Trigonal TaNbN2 from first principles

The starting structure is that of TaN (P6_3/mmc), with half of the Ta replaced by Nb in one ordered arrangement.

The geometry is from PBE (Quantum ESPRESSO, 80 Ry cutoff) under symmetry constraints. Values from the machine-learned potential SevenNet-l3i5 follow a separate relaxation.

Computing times, on virtual CPUs of a shared server
Method | k-points | One run
PBE (Quantum ESPRESSO) | 15×15×7 | 70 s on 6 CPUs
SevenNet-l3i5 | n/a | under 1 s on 1 CPU
One run is the wall time to compute the 4-atom cell from scratch, at fixed geometry with those k-points, plus any analysis of its bands, orbitals and charges, which differs between methods.

The density of states is a broadened average over interpolated bands, and can be 20% or more from the value at the Fermi level itself. The Fermi velocity is from interpolated bands, which at times puts it 10 to 20% too low.

Trigonal, P-3m1 (No. 164), with a = 2.929 Å, c = 5.883 Å
N 2d (1/3, 2/3, 0.245)
Nb 1b (0, 0, 1/2)
Ta 1a (0, 0, 0)

Property | PBE | SevenNet-l3i5
Formation energy (eV/atom) | −0.983 | −0.956
Volume per atom (Å³) | 10.93 | 11.02
Bulk modulus (GPa) | n/a | 322
Density of states at E_F (states/eV per atom) | 0.29 | n/a
Mean Fermi velocity (10⁵ m/s) | 4.3 | n/a

It has no band gap in PBE, and the states at the Fermi level are mainly Nb d and Ta d.

At 0 K, SevenNet-l3i5 finds no imaginary vibration in a supercell of 16 atoms.